Relaxed structures: BiSbI6

Sheets with different numbers of (0001) layers were taken from layered BiSbI6, stacked as in the bulk. Each sheet stands free in vacuum, and its atoms and in-plane lattice relaxed.

BiSbI6 (P312), relaxed in r2SCAN+D3(BJ) (VASP):
{"group": "P312", "cell": {"a": 7.497, "c": 7.027}, "sites": [["Bi", "1c", "1/3", "2/3", 0], ["I", "6l", 0.0001, 0.3274, 0.746], ["Sb", "1a", 0, 0, 0]]}

A sheet of BiSbI6 (P312), 1 layer, relaxed in r2SCAN+D3(BJ) (VASP):
8
Lattice="7.538 0 0 -3.769 6.5281 0 0 0 16.5789" pbc="T T F"
I 2.515 0.073 6.494
I 6.217 2.141 6.494
I 2.575 4.313 6.494
Bi 0 0 8.289
Sb 3.769 2.176 8.289
I 5.023 0.073 10.085
I 1.321 2.141 10.085
I 4.963 4.313 10.085

A sheet of BiSbI6 (P312), 2 layers, relaxed in r2SCAN+D3(BJ) (VASP):
16
Lattice="7.5168 0 0 -3.7584 6.5097 0 0 0 23.4887" pbc="T T F"
I 2.505 0.08 6.428
I 6.195 2.13 6.428
I 2.575 4.301 6.428
Bi 0 0 8.24
Sb 3.758 2.17 8.227
I 4.987 0.034 10.011
I 1.294 2.174 10.011
I 4.994 4.302 10.011
I 2.53 0.034 13.478
I 6.223 2.174 13.478
I 2.523 4.302 13.478
Bi 0 0 15.248
Sb 3.758 2.17 15.262
I 5.012 0.08 17.06
I 1.321 2.13 17.06
I 4.942 4.301 17.06

A sheet of BiSbI6 (P312), 3 layers, relaxed in r2SCAN+D3(BJ) (VASP):
24
Lattice="7.5187 0 0 -3.7594 6.5114 0 0 0 30.3984" pbc="T T F"
I 2.504 0.083 6.428
I 6.195 2.127 6.428
I 2.579 4.302 6.428
Bi 0 0 8.24
Sb 3.759 2.17 8.225
I 4.985 0.027 10.002
I 1.29 2.18 10.002
I 5.003 4.304 10.002
I 2.526 0.041 13.423
I 6.22 2.167 13.423
I 2.532 4.303 13.423
Bi 0 0 15.199
Sb 3.759 2.17 15.199
I 4.993 0.041 16.975
I 1.299 2.167 16.975
I 4.987 4.303 16.975
I 2.533 0.027 20.397
I 6.229 2.18 20.397
I 2.516 4.304 20.397
Bi 0 0 22.158
Sb 3.759 2.17 22.174
I 5.015 0.083 23.971
I 1.323 2.127 23.971
I 4.94 4.302 23.971

A sheet of BiSbI6 (P312), 3 layers, relaxed in PBE+D3(BJ) (Quantum ESPRESSO):
24
Lattice="7.4511 0 0 -3.7255 6.4528 0 0 0 30.3984" pbc="T T F"
I 2.502 0.049 6.462
I 6.158 2.143 6.462
I 2.516 4.262 6.462
Bi 0 0 8.285
Sb 3.726 2.151 8.274
I 4.923 0.001 10.063
I 1.265 2.189 10.063
I 4.989 4.263 10.063
I 2.522 0.013 13.408
I 6.179 2.178 13.408
I 2.475 4.262 13.408
Bi 0 0 15.199
Sb 3.726 2.151 15.199
I 4.929 0.013 16.99
I 1.272 2.178 16.99
I 4.976 4.262 16.99
I 2.528 0.001 20.335
I 6.186 2.189 20.335
I 2.463 4.263 20.335
Bi 0 0 22.114
Sb 3.726 2.151 22.125
I 4.949 0.049 23.936
I 1.293 2.143 23.936
I 4.935 4.262 23.936
